Crystal record: HfZr3Ti3Tl (P3m1)

HfZr3Ti3Tl was modelled from HfZr6In (P-6m2) by making a 2 + 2 superlattice of Zr and Ti (0001) planes, then replacing In by Ga, then replacing Ga by Tl.

How was it computed?
The geometry is from r2SCAN (VASP, 450 eV cutoff) under symmetry constraints. Single-point runs followed with OFR2 (VASP). Values from PBEsol (VASP) and the machine-learned potential PET-OMAD-S follow a separate relaxation.

Computing times, on virtual CPUs of a shared Intel Xeon server
Method | k-points | One run
r2SCAN (VASP) | 6×6×3 | not given
r2SCAN (GPAW) | 6×6×3 | 29 min on 8 CPUs
PBEsol (VASP) | 6×6×3 | not given
OFR2 (VASP) | 6×6×3 | not given
SCAN (VASP) | 6×6×3 | not given
PET-OMAD-S | n/a | under 1 s on 1 CPU
One run is the wall time to compute the 16-atom cell from scratch, at fixed geometry with those k-points, plus any analysis of its bands, orbitals and charges, which differs between methods.

OFR2 is an orbital-free form of r2SCAN, made for metals, which takes the density's Laplacian in place of the kinetic energy density. The density of states is a broadened average over interpolated bands, and can be 20% or more from the value at the Fermi level itself.

Where are the atoms?
The crystal is trigonal (P3m1). Its primitive cell in fractional coordinates:
a, b, c = 6.202, 6.202, 9.975 Å; α, β, γ = 90°, 90°, 120°
Ti 0.5048 0.0096 0.0081
Ti 0.5048 0.4952 0.0081
Ti 0.9904 0.4952 0.0081
Ti 0.8345 0.6691 0.2418
Ti 0.8345 0.1655 0.2418
Ti 0.3309 0.1655 0.2418
Zr 0.5004 0.0008 0.4927
Zr 0.5004 0.4996 0.4927
Zr 0.9992 0.4996 0.4927
Zr 0.8345 0.669 0.7584
Zr 0.8345 0.1655 0.7584
Zr 0.331 0.1655 0.7584
Tl 0.3333 0.6667 0.2386
Tl 0.3333 0.6667 0.7614
Hf 0 0 0.0094
Hf 0 0 0.4875

What is known of its stability?
At 0 K, PET-OMAD-S finds almost no stiffness against one strain. In r2SCAN it is unstable against its elements.

What does the calculation predict?
Property | r2SCAN | PBEsol | PET-OMAD-S | OFR2
Formation energy (eV/atom) | 0.041 | 0.023 | 0.010 | n/a
Volume per atom (Å³) | 20.77 | 20.02 | 19.97 | n/a
Density of states within 0.4 eV of E_F (states/eV per atom) | 1.05 | 1.17 | n/a | 1.16

It has no band gap in r2SCAN, and the states at the Fermi level are mainly Ti d and Zr d.